Relaxed structures: Zr2TiS4Se2

In Zr2TiS4Se2, every Ti atom was replaced by V, Hf or Pt. Each began in the structure of Zr2TiS4Se2, and the atoms and the lattice relaxed within its symmetry.

Zr2TiS4Se2 (Cm), relaxed in r2SCAN+D3(BJ) (VASP):
{"group": "Cm", "cell": {"a": 18.85, "b": 3.631, "c": 5.908, "beta": 90.24}, "sites": [["S", "2a", 0.0501, 0.5, 0.2328], ["S", "2a", 0.2227, 0, 0.2552], ["S", "2a", 0.2774, 0.5, 0.7626], ["S", "2a", 0.3949, 0.5, 0.2429], ["Se", "2a", 0.1071, 0, 0.7385], ["Se", "2a", 0.4479, 0, 0.7405], ["Ti", "2a", 0.4997, 0.5, 0.0071], ["Zr", "2a", 0.1658, 0.5, 0.0138], ["Zr", "2a", 0.3345, 0, 0.0066]]}

Zr2TiS4Se2 (Cm), relaxed in rev-vdW-DF2 (VASP):
{"group": "Cm", "cell": {"a": 18.768, "b": 3.616, "c": 5.878, "beta": 90.22}, "sites": [["S", "2a", 0.0501, 0.5, 0.2373], ["S", "2a", 0.2227, 0, 0.2594], ["S", "2a", 0.2775, 0.5, 0.7579], ["S", "2a", 0.3948, 0.5, 0.248], ["Se", "2a", 0.107, 0, 0.7328], ["Se", "2a", 0.4479, 0, 0.7354], ["Ti", "2a", 0.4997, 0.5, 0.0088], ["Zr", "2a", 0.1659, 0.5, 0.0135], ["Zr", "2a", 0.3346, 0, 0.0068]]}

Zr2VS4Se2 (Cm), spin-polarized, relaxed in rev-vdW-DF2 (VASP):
{"group": "Cm", "cell": {"a": 18.523, "b": 3.564, "c": 5.827, "beta": 90.21}, "sites": [["S", "2a", 0.0474, 0.5, 0.2359], ["S", "2a", 0.222, 0, 0.2639], ["S", "2a", 0.2778, 0.5, 0.7554], ["S", "2a", 0.3966, 0.5, 0.2561], ["Se", "2a", 0.1048, 0, 0.7255], ["Se", "2a", 0.4497, 0, 0.733], ["V", "2a", 0.0002, 0, 0.0078], ["Zr", "2a", 0.1651, 0.5, 0.0122], ["Zr", "2a", 0.3365, 0, 0.0102]]}

Zr2HfS4Se2 (Cm), relaxed in r2SCAN+D3(BJ) (VASP):
{"group": "Cm", "cell": {"a": 19.18, "b": 3.693, "c": 5.981, "beta": 90.13}, "sites": [["Hf", "2a", 0.4997, 0.5, 0.0079], ["S", "2a", 0.0541, 0.5, 0.2386], ["S", "2a", 0.2224, 0, 0.2483], ["S", "2a", 0.2776, 0.5, 0.7675], ["S", "2a", 0.3906, 0.5, 0.2422], ["Se", "2a", 0.111, 0, 0.7397], ["Se", "2a", 0.4443, 0, 0.7384], ["Zr", "2a", 0.1676, 0.5, 0.0104], ["Zr", "2a", 0.3327, 0, 0.007]]}

Zr2HfS4Se2 (Cm), relaxed in rev-vdW-DF2 (VASP):
{"group": "Cm", "cell": {"a": 19.104, "b": 3.68, "c": 5.951, "beta": 90.11}, "sites": [["Hf", "2a", 0.4997, 0.5, 0.0089], ["S", "2a", 0.0544, 0.5, 0.2438], ["S", "2a", 0.2223, 0, 0.2525], ["S", "2a", 0.2777, 0.5, 0.7629], ["S", "2a", 0.3903, 0.5, 0.2471], ["Se", "2a", 0.1111, 0, 0.7341], ["Se", "2a", 0.4442, 0, 0.733], ["Zr", "2a", 0.1677, 0.5, 0.0104], ["Zr", "2a", 0.3326, 0, 0.0072]]}

Zr2PtS4Se2 (Cm), relaxed in rev-vdW-DF2 (VASP):
{"group": "Cm", "cell": {"a": 18.072, "b": 3.686, "c": 5.891, "beta": 91.67}, "sites": [["Pt", "2a", 0.0019, 0, 0.9981], ["S", "2a", 0.0484, 0.5, 0.2376], ["S", "2a", 0.2172, 0, 0.2499], ["S", "2a", 0.2816, 0.5, 0.7713], ["S", "2a", 0.3989, 0.5, 0.2703], ["Se", "2a", 0.1048, 0, 0.7042], ["Se", "2a", 0.4503, 0, 0.7433], ["Zr", "2a", 0.1599, 0.5, 0.997], ["Zr", "2a", 0.3368, 0, 0.0283]]}

Zr2HfS4Se2 (Cm), held on the lattice of Zr2TiS4Se2, relaxed in r2SCAN+D3(BJ) (VASP):
{"group": "Cm", "cell": {"a": 18.847, "b": 3.633, "c": 5.907, "beta": 90.25}, "sites": [["Hf", "2a", 0.4997, 0.5, 0.008], ["S", "2a", 0.0543, 0.5, 0.2461], ["S", "2a", 0.2227, 0, 0.2556], ["S", "2a", 0.2774, 0.5, 0.7596], ["S", "2a", 0.3905, 0.5, 0.249], ["Se", "2a", 0.1109, 0, 0.7331], ["Se", "2a", 0.4442, 0, 0.7317], ["Zr", "2a", 0.1676, 0.5, 0.0107], ["Zr", "2a", 0.3327, 0, 0.0062]]}

Zr2HfS4Se2 (Cm), held on the lattice of Zr2TiS4Se2, relaxed in rev-vdW-DF2 (VASP):
{"group": "Cm", "cell": {"a": 18.764, "b": 3.618, "c": 5.877, "beta": 90.23}, "sites": [["Hf", "2a", 0.4997, 0.5, 0.0089], ["S", "2a", 0.0545, 0.5, 0.2516], ["S", "2a", 0.2227, 0, 0.2602], ["S", "2a", 0.2775, 0.5, 0.7547], ["S", "2a", 0.3902, 0.5, 0.2541], ["Se", "2a", 0.111, 0, 0.7274], ["Se", "2a", 0.4441, 0, 0.726], ["Zr", "2a", 0.1677, 0.5, 0.0107], ["Zr", "2a", 0.3326, 0, 0.0064]]}
